Trigonal Ni6FePt from first principles

Ni6FePt was built from Ni3Fe (Pm-3m) by making a 2 + 2 superlattice of Fe and Pt (111) planes.

Method
Structure relaxed by PBE in the program VASP. Relaxed separately: the machine-learned potential PET-OMat-S.

Computing times, on virtual CPUs of a shared server
Method | k-points | One run
PBE (VASP) | 7×7×7 | 4.1 min on 16 CPUs
PET-OMat-S | n/a | under 1 s on 1 CPU
One run is the wall time to compute the 16-atom cell from scratch, at fixed geometry with those k-points, plus any analysis of its bands, orbitals and charges, which differs between methods.

The density of states is a broadened average over interpolated bands, and can be 20% or more from the value at the Fermi level itself. The spins were started parallel, and another order may lie lower.

Structure
The crystal is trigonal (R-3m). Its primitive cell in fractional coordinates:
a, b, c = 5.101, 5.101, 8.802 Å; α, β, γ = 90°, 73.16°, 120°
Pt 0.0001 0.0001 0.9998
Pt 0.4999 0.2499 0.2502
Fe 0.9979 0.499 0.5031
Fe 0.5021 0.751 0.7469
Ni 0.5031 0.504 0.9929
Ni 0.4983 0.9964 0.5053
Ni 0.9969 0.746 0.2571
Ni 0.0017 0.2536 0.7447
Ni 0.0081 0.504 0.9929
Ni 0.9927 0.9964 0.5053
Ni 0.4919 0.746 0.2571
Ni 0.5073 0.2536 0.7447
Ni 0.5031 0.9991 0.9929
Ni 0.4983 0.502 0.5053
Ni 0.9969 0.2509 0.2571
Ni 0.0017 0.748 0.7447

Stability
At 0 K, PET-OMat-S finds no imaginary vibration in a supercell of 64 atoms.

Properties
Property | Method and value
Formation energy (eV/atom) | PBE gives −0.068, PET-OMat-S gives −0.071
Spin moment per atom (μB) | PBE gives 0.86
Volume per atom (Å³) | PBE gives 11.68, PET-OMat-S gives 11.59
Bulk modulus (GPa) | PET-OMat-S gives 194
Density of states within 0.4 eV of E_F (states/eV per atom) | PBE gives 1.21

It has no band gap in PBE, and the states at the Fermi level are mainly Ni d.